Computed properties of V6BiSb3 (R3m)

This crystal was built from V3Sb2 (R-3m) by replacing 25% of the Sb by Bi in an ordered pattern.

r2SCAN: meta-GGA DFT (VASP), gave the structure
PBEsol: plane-wave DFT (GPAW), relaxed for itself
PET-MAD-S 1.6: machine-learned potential, relaxed for itself
rev-vdW-DF2: plane-wave DFT (VASP), at the r2SCAN geometry

Computing times, on virtual CPUs of a shared Intel Xeon server
Method | k-points | One run
r2SCAN (VASP) | 7×7×7 | not given
PBEsol (GPAW) | 7×7×7 | 2.5 min on 8 CPUs
rev-vdW-DF2 (VASP) | 7×7×7 | not given
MS2 (VASP) | 7×7×7 | not given
PET-MAD-S 1.6 | n/a | under 1 s on 1 CPU
One run is the wall time to compute the 10-atom cell from scratch, at fixed geometry with those k-points, plus any analysis of its bands, orbitals and charges, which differs between methods.

A machine-learned potential finds that this structure, once disturbed, distorts and gains at least 16 meV per atom. The density of states is a broadened average over interpolated bands, and can be 20% or more from the value at the Fermi level itself.

The crystal is trigonal (R3m). Its primitive cell in POSCAR format:
V6BiSb3
1.0
-5.5497 0 0
2.7748 -4.8062 0
2.7748 1.6021 6.7576
V Bi Sb
6 1 3
Direct
0.7346 0.6011 0.3358
0.7346 0.1335 0.3358
0.2022 0.6011 0.3358
0.799 0.3995 0.6695
0.27 0.3995 0.6695
0.27 0.8704 0.6695
0.2074 0.1037 0.3111
0.7808 0.8904 0.6711
0.6622 0.3311 0.9933
0.3392 0.6696 0.0088

Method | Formation energy (eV/atom) | Volume per atom (Å³) | Bulk modulus (GPa) | Density of states within 0.4 eV of E_F (states/eV per atom)
r2SCAN | −0.108 | 18.02 | n/a | 0.76
PBEsol | −0.107 | 17.52 | n/a | 0.87
PET-MAD-S 1.6 | −0.115 | 18.04 | 111 | n/a
rev-vdW-DF2 | n/a | n/a | n/a | 0.87

It has no band gap in r2SCAN, and the states at the Fermi level are mainly V d.

At 0 K, PET-MAD-S 1.6 finds a vibration that is very soft or unstable.